Computed properties of Zr7C3N4 (C2/m)

The starting structure is that of ZrN (Fm-3m), with 3/7 of the N replaced by C in one ordered arrangement.

The geometry is from PBE (VASP, 520 eV cutoff) under symmetry constraints. Values from the machine-learned potential MACE-MPA-0 follow a separate relaxation.

Computing times, on virtual CPUs of a shared server
Method | k-points | One run
PBE (VASP) | 10×10×5 | 2.6 min on 12 CPUs
MACE-MPA-0 | n/a | under 1 s on 1 CPU
One run is the wall time to compute the 14-atom cell from scratch, at fixed geometry with those k-points, plus any analysis of its bands, orbitals and charges, which differs between methods.

The density of states is a broadened average over interpolated bands, and can be 20% or more from the value at the Fermi level itself. The formation energy's elemental references include diamond-cubic C. The k-mesh alone can make changes of about 3% in the density of states, so its trend here is hardly resolved.

The crystal is monoclinic (C2/m). Its primitive cell in extended XYZ format, in Å:
14
Lattice="-3.2864 0 0 1.6432 7.1681 0 0 -3.0215 -7.455" pbc="T T T"
C -1.643 4.901 -0.513
C 0 -1.511 -3.728
C 0 -0.755 -6.942
N -1.643 1.14 -4.755
N 0 3.006 -2.7
N 0 3.765 -5.848
N -1.643 0.382 -1.607
Zr -1.643 2.647 -1.058
Zr -1.643 3.423 -4.264
Zr 0 0 0
Zr 0 0.724 -3.191
Zr 0 1.499 -6.397
Zr 0 5.281 -2.125
Zr -1.643 -1.134 -5.33

At 0 K, MACE-MPA-0 finds no imaginary vibration in a supercell of 56 atoms.

Property | Method and value
Formation energy (eV/atom) | PBE gives −1.446, MACE-MPA-0 gives −1.433
Volume per atom (Å³) | PBE gives 12.54, MACE-MPA-0 gives 12.54
Bulk modulus (GPa) | MACE-MPA-0 gives 254
Density of states within 0.4 eV of E_F (states/eV per atom) | PBE gives 0.27

It has no band gap in PBE, and the states at the Fermi level are mainly Zr d.